Relaxed structures: SrZn3Ga

In SrZn3Ga, one Ga atom in 5 was replaced by Al, Ge or Sn. All runs used one cell of 25 atoms, in which the atoms and the lattice relaxed.

SrZn3Ga (I4mm), relaxed in PBEsol (our DFT code):
{"group": "I4mm", "cell": {"a": 4.283, "c": 10.655}, "sites": [["Ga", "2a", 0, 0, 0.62], ["Sr", "2a", 0, 0, 0.0006], ["Zn", "2a", 0, 0, 0.3811], ["Zn", "4b", 0, 0.5, 0.2508]]}

SrZn3Ga (I4mm), relaxed in GAM (VASP):
{"group": "I4mm", "cell": {"a": 4.425, "c": 11.221}, "sites": [["Ga", "2a", 0, 0, 0.6168], ["Sr", "2a", 0, 0, 0.9994], ["Zn", "2a", 0, 0, 0.3874], ["Zn", "4b", 0, 0.5, 0.2498]]}

SrZn3Ga (I4mm), relaxed in r2SCAN+D3(BJ) (our DFT code):
{"group": "I4mm", "cell": {"a": 4.293, "c": 10.638}, "sites": [["Ga", "2a", 0, 0, 0.6209], ["Sr", "2a", 0, 0, 0.0006], ["Zn", "2a", 0, 0, 0.3809], ["Zn", "4b", 0, 0.5, 0.2504]]}

SrZn3Ga (I4mm), relaxed in HSE06 (our DFT code):
{"group": "I4mm", "cell": {"a": 4.376, "c": 10.902}, "sites": [["Ga", "2a", 0, 0, 0.6209], ["Sr", "2a", 0, 0, 0.0011], ["Zn", "2a", 0, 0, 0.3827], ["Zn", "4b", 0, 0.5, 0.2493]]}

Al substituting for Ga in SrZn3Ga (I4mm), 1 in 5, relaxed in r2SCAN (our DFT code):
{"group": "I4", "cell": {"a": 9.701, "c": 10.707}, "sites": [["Al", "2a", 0, 0, 0.2317], ["Ga", "8c", 0.0972, 0.7015, 0.7194], ["Sr", "2a", 0, 0, 0.5956], ["Sr", "8c", 0.0998, 0.6989, 0.1013], ["Zn", "2a", 0, 0, 0.9862], ["Zn", "4b", 0, 0.5, 0.3494], ["Zn", "8c", 0.0999, 0.1961, 0.8507], ["Zn", "8c", 0.1013, 0.6993, 0.4788], ["Zn", "8c", 0.1034, 0.2074, 0.3508]]}

Al substituting for Ga in SrZn3Ga (I4mm), 1 in 5, relaxed in PBEsol (our DFT code):
{"group": "I4", "cell": {"a": 9.597, "c": 10.659}, "sites": [["Al", "2a", 0, 0, 0.2299], ["Ga", "8c", 0.0974, 0.7015, 0.7179], ["Sr", "2a", 0, 0, 0.5953], ["Sr", "8c", 0.0998, 0.699, 0.1012], ["Zn", "2a", 0, 0, 0.9869], ["Zn", "4b", 0, 0.5, 0.3498], ["Zn", "8c", 0.0996, 0.196, 0.851], ["Zn", "8c", 0.1016, 0.699, 0.4794], ["Zn", "8c", 0.1032, 0.2073, 0.3515]]}

Al substituting for Ga in SrZn3Ga (I4mm), 1 in 5, relaxed in GAM (VASP):
{"group": "I4", "cell": {"a": 9.913, "c": 11.105}, "sites": [["Al", "2a", 0, 0, 0.2467], ["Ga", "8c", 0.0922, 0.7067, 0.7103], ["Sr", "2a", 0, 0, 0.5767], ["Sr", "8c", 0.0984, 0.7038, 0.1064], ["Zn", "2a", 0, 0, 0.0114], ["Zn", "4b", 0, 0.5, 0.3459], ["Zn", "8c", 0.0967, 0.187, 0.852], ["Zn", "8c", 0.1033, 0.6959, 0.4803], ["Zn", "8c", 0.1073, 0.2162, 0.3484]]}

Al substituting for Ga in SrZn3Ga (I4mm), 1 in 5, relaxed in r2SCAN+D3(BJ) (our DFT code):
{"group": "I4", "cell": {"a": 9.627, "c": 10.627}, "sites": [["Al", "2a", 0, 0, 0.2309], ["Ga", "8c", 0.0974, 0.7014, 0.719], ["Sr", "2a", 0, 0, 0.5958], ["Sr", "8c", 0.0998, 0.6989, 0.1011], ["Zn", "2a", 0, 0, 0.9865], ["Zn", "4b", 0, 0.5, 0.3495], ["Zn", "8c", 0.0998, 0.1962, 0.8507], ["Zn", "8c", 0.1014, 0.6993, 0.4791], ["Zn", "8c", 0.1032, 0.2071, 0.351]]}

Al substituting for Ga in SrZn3Ga (I4mm), 1 in 5, relaxed in HSE06 (our DFT code):
{"group": "I4", "cell": {"a": 9.805, "c": 10.905}, "sites": [["Al", "2a", 0, 0, 0.2298], ["Ga", "8c", 0.0976, 0.7012, 0.7191], ["Sr", "2a", 0, 0, 0.5966], ["Sr", "8c", 0.0999, 0.6991, 0.1017], ["Zn", "2a", 0, 0, 0.9877], ["Zn", "4b", 0, 0.5, 0.3484], ["Zn", "8c", 0.0999, 0.1965, 0.8494], ["Zn", "8c", 0.1012, 0.6992, 0.4813], ["Zn", "8c", 0.103, 0.2062, 0.3498]]}

Ge substituting for Ga in SrZn3Ga (I4mm), 1 in 5, relaxed in r2SCAN (our DFT code):
{"group": "I4", "cell": {"a": 9.681, "c": 10.668}, "sites": [["Ga", "8c", 0.1016, 0.6987, 0.7224], ["Ge", "2a", 0, 0, 0.215], ["Sr", "2a", 0, 0, 0.6041], ["Sr", "8c", 0.1008, 0.701, 0.1003], ["Zn", "2a", 0, 0, 0.9758], ["Zn", "4b", 0, 0.5, 0.3508], ["Zn", "8c", 0.0984, 0.1971, 0.3508], ["Zn", "8c", 0.0995, 0.2029, 0.8495], ["Zn", "8c", 0.0996, 0.6999, 0.4819]]}

Ge substituting for Ga in SrZn3Ga (I4mm), 1 in 5, relaxed in PBEsol (our DFT code):
{"group": "I4", "cell": {"a": 9.584, "c": 10.6}, "sites": [["Ga", "8c", 0.1013, 0.6989, 0.721], ["Ge", "2a", 0, 0, 0.2147], ["Sr", "2a", 0, 0, 0.6039], ["Sr", "8c", 0.1007, 0.701, 0.1004], ["Zn", "2a", 0, 0, 0.9762], ["Zn", "4b", 0, 0.5, 0.3512], ["Zn", "8c", 0.0989, 0.1976, 0.351], ["Zn", "8c", 0.0992, 0.7, 0.4824], ["Zn", "8c", 0.1, 0.203, 0.85]]}

Ge substituting for Ga in SrZn3Ga (I4mm), 1 in 5, relaxed in GAM (VASP):
{"group": "I4", "cell": {"a": 9.912, "c": 11.143}, "sites": [["Ga", "8c", 0.1027, 0.6973, 0.7204], ["Ge", "2a", 0, 0, 0.2072], ["Sr", "2a", 0, 0, 0.6121], ["Sr", "8c", 0.1005, 0.6999, 0.0964], ["Zn", "2a", 0, 0, 0.976], ["Zn", "4b", 0, 0.5, 0.3515], ["Zn", "8c", 0.0967, 0.1919, 0.348], ["Zn", "8c", 0.0968, 0.7036, 0.49], ["Zn", "8c", 0.1026, 0.2081, 0.8496]]}

Ge substituting for Ga in SrZn3Ga (I4mm), 1 in 5, relaxed in r2SCAN+D3(BJ) (our DFT code):
{"group": "I4", "cell": {"a": 9.602, "c": 10.602}, "sites": [["Ga", "8c", 0.1015, 0.6987, 0.7219], ["Ge", "2a", 0, 0, 0.2147], ["Sr", "2a", 0, 0, 0.6039], ["Sr", "8c", 0.1008, 0.701, 0.1002], ["Zn", "2a", 0, 0, 0.9761], ["Zn", "4b", 0, 0.5, 0.3509], ["Zn", "8c", 0.0985, 0.1973, 0.3509], ["Zn", "8c", 0.0995, 0.6999, 0.4823], ["Zn", "8c", 0.0997, 0.2029, 0.8495]]}

Ge substituting for Ga in SrZn3Ga (I4mm), 1 in 5, relaxed in HSE06 (our DFT code):
{"group": "I4", "cell": {"a": 9.791, "c": 10.841}, "sites": [["Ga", "8c", 0.1022, 0.6984, 0.7223], ["Ge", "2a", 0, 0, 0.214], ["Sr", "2a", 0, 0, 0.6051], ["Sr", "8c", 0.1007, 0.7012, 0.101], ["Zn", "2a", 0, 0, 0.9782], ["Zn", "4b", 0, 0.5, 0.3497], ["Zn", "8c", 0.0978, 0.1962, 0.3492], ["Zn", "8c", 0.0991, 0.203, 0.8481], ["Zn", "8c", 0.0996, 0.7001, 0.4842]]}

Sn substituting for Ga in SrZn3Ga (I4mm), 1 in 5, relaxed in r2SCAN (our DFT code):
{"group": "I4", "cell": {"a": 9.748, "c": 10.749}, "sites": [["Ga", "8c", 0.0926, 0.7024, 0.7175], ["Sn", "2a", 0, 0, 0.2329], ["Sr", "2a", 0, 0, 0.5945], ["Sr", "8c", 0.1, 0.7004, 0.1018], ["Zn", "2a", 0, 0, 0.9728], ["Zn", "4b", 0, 0.5, 0.3488], ["Zn", "8c", 0.0991, 0.6981, 0.4803], ["Zn", "8c", 0.1041, 0.2006, 0.8489], ["Zn", "8c", 0.1106, 0.2193, 0.356]]}

Sn substituting for Ga in SrZn3Ga (I4mm), 1 in 5, relaxed in PBEsol (our DFT code):
{"group": "I4", "cell": {"a": 9.648, "c": 10.687}, "sites": [["Ga", "8c", 0.0925, 0.7028, 0.7159], ["Sn", "2a", 0, 0, 0.2328], ["Sr", "2a", 0, 0, 0.5933], ["Sr", "8c", 0.0999, 0.7002, 0.102], ["Zn", "2a", 0, 0, 0.9754], ["Zn", "4b", 0, 0.5, 0.3489], ["Zn", "8c", 0.0997, 0.6979, 0.4802], ["Zn", "8c", 0.1035, 0.1995, 0.8496], ["Zn", "8c", 0.1104, 0.2197, 0.3564]]}

Sn substituting for Ga in SrZn3Ga (I4mm), 1 in 5, relaxed in GAM (VASP):
{"group": "I4", "cell": {"a": 9.981, "c": 11.231}, "sites": [["Ga", "8c", 0.0895, 0.7093, 0.7064], ["Sn", "2a", 0, 0, 0.254], ["Sr", "2a", 0, 0, 0.5795], ["Sr", "8c", 0.098, 0.7011, 0.105], ["Zn", "2a", 0, 0, 0.0033], ["Zn", "4b", 0, 0.5, 0.3448], ["Zn", "8c", 0.0971, 0.1884, 0.8513], ["Zn", "8c", 0.1034, 0.6959, 0.4786], ["Zn", "8c", 0.1162, 0.2338, 0.3561]]}

Sn substituting for Ga in SrZn3Ga (I4mm), 1 in 5, relaxed in r2SCAN+D3(BJ) (our DFT code):
{"group": "I4", "cell": {"a": 9.67, "c": 10.684}, "sites": [["Ga", "8c", 0.0928, 0.7025, 0.7169], ["Sn", "2a", 0, 0, 0.2325], ["Sr", "2a", 0, 0, 0.5942], ["Sr", "8c", 0.1, 0.7003, 0.1018], ["Zn", "2a", 0, 0, 0.9739], ["Zn", "4b", 0, 0.5, 0.3488], ["Zn", "8c", 0.0994, 0.698, 0.4805], ["Zn", "8c", 0.1037, 0.2002, 0.849], ["Zn", "8c", 0.1103, 0.2192, 0.3562]]}

Sn substituting for Ga in SrZn3Ga (I4mm), 1 in 5, relaxed in HSE06 (our DFT code):
{"group": "I4", "cell": {"a": 9.859, "c": 10.919}, "sites": [["Ga", "8c", 0.0934, 0.702, 0.7175], ["Sn", "2a", 0, 0, 0.2311], ["Sr", "2a", 0, 0, 0.5955], ["Sr", "8c", 0.1006, 0.7003, 0.1025], ["Zn", "2a", 0, 0, 0.9765], ["Zn", "4b", 0, 0.5, 0.3476], ["Zn", "8c", 0.0997, 0.6979, 0.4823], ["Zn", "8c", 0.103, 0.2, 0.8477], ["Zn", "8c", 0.1093, 0.2176, 0.3545]]}
